Relaxed structures: In4Ga3P6As

In In4Ga3P6As, one P atom in 12 (site 5 of 6) was replaced by Si, Ge or Sn. All runs used one cell of 28 atoms, in which the atoms and the lattice relaxed.

Si substituting for P (site 5 of 6) in In4Ga3P6As (Cm), 1 in 12, relaxed in r2SCAN:
28
Lattice="-0.0015 -8.1219 0.0031 8.9115 -2.0288 -0.0216 5.1366 2.028 9.1801" pbc="T T T"
In 8.857 -6.081 -0.016
In 8.851 -2.034 -0.021
P 4.805 -8.121 0.82
P 4.806 -4.064 0.804
In 3.341 -6.092 1.267
In 3.351 -2.029 1.255
P 8.056 -6.084 2.406
P 8.073 -2.036 2.411
In 6.564 -8.123 2.699
In 6.545 -4.055 2.68
As 2.317 -6.075 3.695
As 2.329 -2.048 3.684
Ga 9.838 -6.082 3.959
Ga 9.871 -2.035 3.958
P 5.407 -4.063 4.979
Si 5.396 0 4.986
Ga 4.161 -6.088 5.343
Ga 4.172 -2.033 5.342
P 9.011 -6.085 6.179
P 9.025 -2.045 6.172
In 7.52 -0.006 6.446
In 7.484 -4.06 6.481
P 12.049 -8.106 7.48
P 12.062 -4.08 7.478
Ga 10.773 -6.086 7.779
Ga 10.797 -2.038 7.759
P 6.532 -4.064 8.828
P 6.546 -0.001 8.805

Si substituting for P (site 5 of 6) in In4Ga3P6As (Cm), 1 in 12, relaxed in PBEsol:
28
Lattice="0.0002 -8.0952 0.002 8.8695 -2.0241 -0.0224 5.1111 2.0214 9.1453" pbc="T T T"
In 8.818 -6.062 -0.016
In 8.809 -2.032 -0.021
P 4.782 -8.095 0.818
P 4.782 -4.051 0.8
In 3.327 -6.073 1.261
In 3.335 -2.023 1.25
P 8.012 -6.066 2.391
P 8.032 -2.031 2.398
In 6.531 -8.1 2.686
In 6.513 -4.042 2.667
As 2.31 -6.053 3.681
As 2.323 -2.042 3.671
Ga 9.788 -6.064 3.939
Ga 9.825 -2.031 3.941
P 5.385 -4.05 4.958
Si 5.371 0 4.964
Ga 4.147 -6.066 5.327
Ga 4.159 -2.03 5.327
P 8.979 -2.039 6.148
P 8.965 -6.066 6.154
In 7.484 -0.008 6.42
In 7.45 -4.048 6.455
P 11.992 -8.08 7.452
P 12.006 -4.069 7.452
Ga 10.722 -6.067 7.749
Ga 10.748 -2.033 7.728
P 6.5 -4.051 8.794
P 6.516 0 8.768

Si substituting for P (site 5 of 6) in In4Ga3P6As (Cm), 1 in 12, relaxed in r2SCAN+rVV10:
28
Lattice="-0.0018 -8.0932 0.003 8.882 -2.0213 -0.0221 5.1192 2.0211 9.1472" pbc="T T T"
In 8.827 -6.059 -0.016
In 8.82 -2.027 -0.021
P 4.79 -8.092 0.817
P 4.791 -4.049 0.799
In 3.33 -6.071 1.264
In 3.34 -2.022 1.251
P 8.029 -6.062 2.398
P 8.048 -2.029 2.404
In 6.542 -8.095 2.69
In 6.522 -4.04 2.671
As 2.31 -6.053 3.682
As 2.323 -2.041 3.671
Ga 9.806 -6.06 3.943
Ga 9.841 -2.027 3.943
P 5.386 -4.049 4.962
Si 5.375 0 4.969
Ga 4.146 -6.066 5.325
Ga 4.158 -2.026 5.324
P 8.996 -2.038 6.148
P 8.981 -6.062 6.156
In 7.495 -0.006 6.419
In 7.458 -4.045 6.455
P 12.006 -8.077 7.454
P 12.021 -4.066 7.452
Ga 10.736 -6.064 7.75
Ga 10.761 -2.03 7.73
P 6.51 -4.05 8.797
P 6.525 0 8.772

Ge substituting for P (site 5 of 6) in In4Ga3P6As (Cm), 1 in 12, relaxed in r2SCAN:
28
Lattice="-0.0007 -8.134 0.0031 8.9248 -2.0328 -0.0236 5.1419 2.0304 9.1824" pbc="T T T"
In 8.878 -6.09 -0.021
P 4.807 -8.134 0.824
P 4.811 -4.07 0.802
In 3.348 -6.101 1.269
In 3.355 -2.034 1.254
P 8.068 -6.087 2.4
P 8.09 -2.046 2.407
In 6.592 -8.137 2.678
In 6.552 -4.06 2.676
As 2.312 -6.08 3.694
As 2.328 -2.054 3.681
Ga 9.846 -6.09 3.955
Ga 9.887 -2.04 3.957
P 5.419 -4.07 4.979
Ge 5.395 0 4.99
Ga 4.144 -6.073 5.348
Ga 4.158 -2.062 5.348
P 9.028 -6.089 6.179
P 9.044 -2.056 6.172
In 7.494 -4.068 6.486
In 7.556 -0.008 6.454
P 12.062 -8.117 7.488
P 12.078 -4.091 7.487
Ga 10.784 -6.095 7.787
Ga 10.813 -2.044 7.761
P 6.542 -4.071 8.833
P 6.556 -0.001 8.803
In 14.011 -0.009 9.156

Ge substituting for P (site 5 of 6) in In4Ga3P6As (Cm), 1 in 12, relaxed in PBEsol:
28
Lattice="-0.0002 -8.1084 0.0037 8.8846 -2.0269 -0.0243 5.1175 2.023 9.1463" pbc="T T T"
In 8.841 -6.07 -0.02
P 4.783 -8.109 0.824
P 4.787 -4.057 0.798
In 3.339 -2.028 1.249
In 3.333 -6.082 1.264
P 8.025 -6.068 2.385
P 8.05 -2.04 2.394
In 6.561 -8.113 2.666
In 6.52 -4.047 2.662
As 2.303 -6.06 3.68
As 2.322 -2.049 3.668
Ga 9.798 -6.071 3.935
Ga 9.843 -2.036 3.939
P 5.398 -4.058 4.958
Ge 5.369 0 4.968
Ga 4.129 -6.05 5.333
Ga 4.144 -2.06 5.334
P 9 -2.052 6.147
P 8.984 -6.07 6.155
In 7.524 -0.01 6.426
In 7.461 -4.057 6.46
P 12.005 -8.091 7.462
P 12.024 -4.081 7.461
Ga 10.767 -2.04 7.73
Ga 10.734 -6.076 7.759
P 6.51 -4.06 8.798
P 6.527 -0.001 8.764
In 13.947 -0.012 9.119

Ge substituting for P (site 5 of 6) in In4Ga3P6As (Cm), 1 in 12, relaxed in r2SCAN+rVV10:
28
Lattice="-0.0009 -8.1047 0.0029 8.8945 -2.0252 -0.024 5.124 2.0234 9.149" pbc="T T T"
In 8.847 -6.068 -0.021
P 4.792 -8.105 0.821
P 4.796 -4.055 0.797
In 3.337 -6.078 1.266
In 3.343 -2.027 1.25
P 8.04 -6.064 2.392
P 8.063 -2.039 2.4
In 6.569 -8.108 2.67
In 6.528 -4.044 2.667
As 2.305 -6.058 3.681
As 2.322 -2.047 3.668
Ga 9.814 -6.068 3.939
Ga 9.856 -2.033 3.941
P 5.397 -4.055 4.961
Ge 5.374 0 4.972
Ga 4.13 -6.05 5.33
Ga 4.144 -2.054 5.33
P 9.014 -2.049 6.148
P 8.997 -6.066 6.155
In 7.53 -0.008 6.426
In 7.468 -4.053 6.46
P 12.018 -8.087 7.461
P 12.036 -4.076 7.46
Ga 10.777 -2.037 7.731
Ga 10.747 -6.072 7.758
P 6.519 -4.056 8.8
P 6.534 0 8.768
In 13.961 -0.009 9.122

Sn substituting for P (site 5 of 6) in In4Ga3P6As (Cm), 1 in 12, relaxed in r2SCAN:
28
Lattice="0.0032 -8.1211 0.0055 9.0107 -2.0337 -0.031 5.1817 2.0222 9.2532" pbc="T T T"
P 4.828 -8.125 0.798
P 4.856 -4.061 0.81
In 3.383 -6.089 1.283
In 3.387 -2.037 1.301
P 8.146 -6.058 2.367
P 8.191 -2.064 2.39
In 6.695 -8.131 2.545
In 6.609 -4.051 2.674
As 2.299 -6.054 3.707
As 2.322 -2.069 3.72
Ga 9.886 -6.087 3.961
Ga 9.964 -2.044 3.989
P 5.488 -4.066 5.015
Sn 5.487 -0.005 4.987
Ga 4.057 -5.972 5.417
Ga 4.072 -2.162 5.436
P 9.135 -6.069 6.212
P 9.163 -2.077 6.229
In 7.572 -4.068 6.557
In 7.713 -0.02 6.577
P 12.165 -8.097 7.575
P 12.196 -4.108 7.59
Ga 10.918 -2.059 7.833
Ga 10.852 -6.086 7.855
P 6.614 -4.07 8.904
P 6.663 -0.002 8.893
In 5.179 -2.013 9.249
In 14.167 -0.032 9.207

Sn substituting for P (site 5 of 6) in In4Ga3P6As (Cm), 1 in 12, relaxed in PBEsol:
28
Lattice="0.0021 -8.1379 0.0018 8.9539 -2.0367 -0.0364 5.1446 2.0312 9.1823" pbc="T T T"
P 4.791 -8.141 0.817
P 4.814 -4.07 0.795
In 3.36 -6.098 1.278
In 3.361 -2.042 1.272
P 8.084 -6.063 2.343
P 8.133 -2.074 2.365
In 6.675 -8.148 2.542
In 6.556 -4.056 2.653
As 2.281 -6.063 3.686
As 2.31 -2.073 3.682
Ga 9.829 -6.091 3.92
Ga 9.913 -2.049 3.942
P 5.441 -4.072 4.974
Sn 5.418 0.004 4.966
Ga 4.058 -5.977 5.379
Ga 4.081 -2.161 5.387
P 9.069 -6.07 6.164
P 9.095 -2.09 6.167
In 7.51 -4.075 6.497
In 7.691 -0.017 6.502
P 12.071 -8.105 7.512
P 12.108 -4.114 7.522
Ga 10.786 -6.09 7.807
Ga 10.851 -2.059 7.763
P 6.56 -4.076 8.837
P 6.6 0.003 8.792
In 14.067 -0.025 9.124
In 5.139 -2.015 9.171

Sn substituting for P (site 5 of 6) in In4Ga3P6As (Cm), 1 in 12, relaxed in r2SCAN+rVV10:
28
Lattice="0.0028 -8.0838 0.0057 8.9941 -2.0239 -0.0347 5.1683 2.0128 9.2189" pbc="T T T"
P 4.819 -8.088 0.795
P 4.847 -4.043 0.803
In 3.376 -6.061 1.279
In 3.379 -2.028 1.297
P 8.131 -6.028 2.357
P 8.178 -2.057 2.38
In 6.685 -8.094 2.534
In 6.591 -4.032 2.663
As 2.292 -6.026 3.693
As 2.317 -2.061 3.706
Ga 9.866 -6.058 3.943
Ga 9.947 -2.036 3.969
P 5.473 -4.048 4.996
Sn 5.475 -0.006 4.966
Ga 4.041 -5.945 5.399
Ga 4.056 -2.154 5.42
P 9.118 -6.037 6.185
P 9.147 -2.069 6.2
In 7.552 -4.048 6.53
In 7.701 -0.02 6.544
P 12.136 -8.059 7.545
P 12.169 -4.09 7.563
Ga 10.826 -6.057 7.824
Ga 10.895 -2.051 7.801
P 6.598 -4.05 8.871
P 6.649 0.001 8.856
In 5.166 -2.001 9.216
In 14.135 -0.031 9.168
